HoCoZn4 (Pmma)

The starting structure is that of CeCoAl4 (Pmma), with Ce replaced by Ho, and Al replaced by Zn.

Method
VASP relaxed the atoms and the lattice in PBE, with PBE PAW potentials (Co, Zn, Ho_3), a 520 eV cutoff, Gaussian smearing of 0.1 eV and 4×7×4 k-points along the computed cell's own vectors. The spins are collinear and spin–orbit coupling is left out, so no moment has an orbital part. An atom's moment is the part within a sphere round it, so the atoms' moments needn't add up to the cell's.

Computing times, on virtual CPUs of a shared server
Method | k-points | Work | Runs | Total CPU time
PBE (VASP) | 4×7×4 | 1 cell of 12 atoms, relaxed | 7 | 12 h
A total includes any relaxation, mostly from another method's geometry, and further runs for band edges, spin states, other properties or references, whose cells and meshes can differ.

The 4f electrons of Ho are frozen in the core, as in Ho³⁺, so no computed moment includes theirs. By Hund's rules the free ion has 10 μB, from spin and orbit together, and a crystal's field can lower that. The PBE formation energy is against the pure elements, each relaxed by the same method, and has no fitted corrections. In a test on known compounds, such values lay typically 0.05 eV per atom from measured enthalpies, and over 0.18 in one case of ten. It doesn't show whether the crystal is stable against other compounds.

Structure
The crystal is orthorhombic (Pmma). Its 12-atom cell in JSON:
{"lattice_angstrom": [[7.4325, 0.0, 0.0], [0.0, 3.9775, 0.0], [0.0, 0.0, 6.7068]], "species": ["Co", "Co", "Zn", "Zn", "Zn", "Zn", "Zn", "Zn", "Zn", "Zn", "Ho", "Ho"], "fractional": [[0.25, 0.0, 0.2174], [0.75, 0.0, 0.7826], [0.0611, 0.5, 0.3078], [0.9389, 0.5, 0.6922], [0.4389, 0.5, 0.3078], [0.5611, 0.5, 0.6922], [0.5, 0.0, 0.0], [0.0, 0.0, 0.0], [0.75, 0.5, 0.04], [0.25, 0.5, 0.96], [0.25, 0.0, 0.6074], [0.75, 0.0, 0.3926]]}

Spin moments in μB, without the 4f electrons of Ho, in the same order of atoms:
PBE: 0.00 0.00 0.00 0.00 0.00 0.00 0.00 0.00 0.00 0.00 0.00 0.00

Results
Net spin moment of the 12-atom cell, without the 4f electrons of Ho: PBE gives 0.00 μB
Formation energy: PBE gives −0.241 eV/atom
Volume: PBE gives 16.52 Å³ per atom

In PBE the state given has no atom with a moment of 0.1 μB or more, and no gap or one of under 0.1 eV. Its spins started with sizes of 2.5 μB on Co. The crystal was first relaxed from a start with parallel spins, and two other patterns of signs were then tried at that geometry. Both ended with much the same moments as the first. An order that wasn't tried may lie lower. The relaxation kept the symmetry of the atoms and their starting spins. Any distortions of under 0.02 Å were then averaged out.